Crystal record: Ca5Au4Pb (P4/mmm)

Ca5Au4Pb was modelled from Ca5Au4In (P4/mmm) by replacing In by Pb.

How was it computed?
VASP relaxed the cell in r2SCAN, with PBE PAW potentials (Ca_sv, Au, Pb_d), a 450 eV cutoff, Gaussian smearing of 0.1 eV. That geometry also served for the hybrid HSE06 (VASP). A copy was also relaxed with PBEsol (VASP) and the machine-learned potential SevenNet-0.

Computing times, on virtual CPUs of a shared Intel Xeon server
Method | k-points | One run
r2SCAN (VASP) | 8×8×2 | not given
r2SCAN (GPAW) | 8×8×2 | 5 min on 8 CPUs
PBEsol (VASP) | 8×8×2 | not given
MS-B86bl (VASP) | 8×8×2 | not given
LAK (VASP) | 8×8×2 | not given
HSE06 (VASP) | 8×8×2 | not given
SevenNet-0 | n/a | under 1 s on 1 CPU
One run is the wall time to compute the 10-atom cell from scratch, at fixed geometry with those k-points, plus any analysis of its bands, orbitals and charges, which differs between methods. HSE06 (VASP) takes its exact exchange from every second k-point along each axis.

HSE06 tends to make a metal's bands too wide and its moments too large, so a GGA is often nearer to measurement. The density of states is a broadened average over interpolated bands, and can be 20% or more from the value at the Fermi level itself.

Where are the atoms?
The crystal is tetragonal (P4/mmm). Its primitive cell in extended XYZ format, in Å:
10
Lattice="3.6467 0 0 0 3.6467 0 0 0 18.6233" pbc="T T T"
Ca 0 0 0
Ca 0 0 3.569
Ca 0 0 15.054
Ca 0 0 7.14
Ca 0 0 11.483
Pb 1.823 1.823 9.312
Au 1.823 1.823 1.786
Au 1.823 1.823 16.838
Au 1.823 1.823 5.358
Au 1.823 1.823 13.265

What does the calculation predict?
Formation energy (eV/atom): r2SCAN gives −0.801, PBEsol gives −0.724, SevenNet-0 gives −0.757
Volume per atom (Å³): r2SCAN gives 24.77, PBEsol gives 23.98, SevenNet-0 gives 25.59
Bulk modulus (GPa): SevenNet-0 gives 42
Density of states at E_F (states/eV per atom): r2SCAN gives 0.52, HSE06 gives 0.38, PBEsol gives 0.54

It has no band gap in r2SCAN. It has none in HSE06 either. With 11×11×3 k-points in place of 8×8×2, r2SCAN gives a density of states at E_F of 0.57 states/eV per atom.

What is known of its stability?
At 0 K, SevenNet-0 finds a vibration that is very soft or unstable.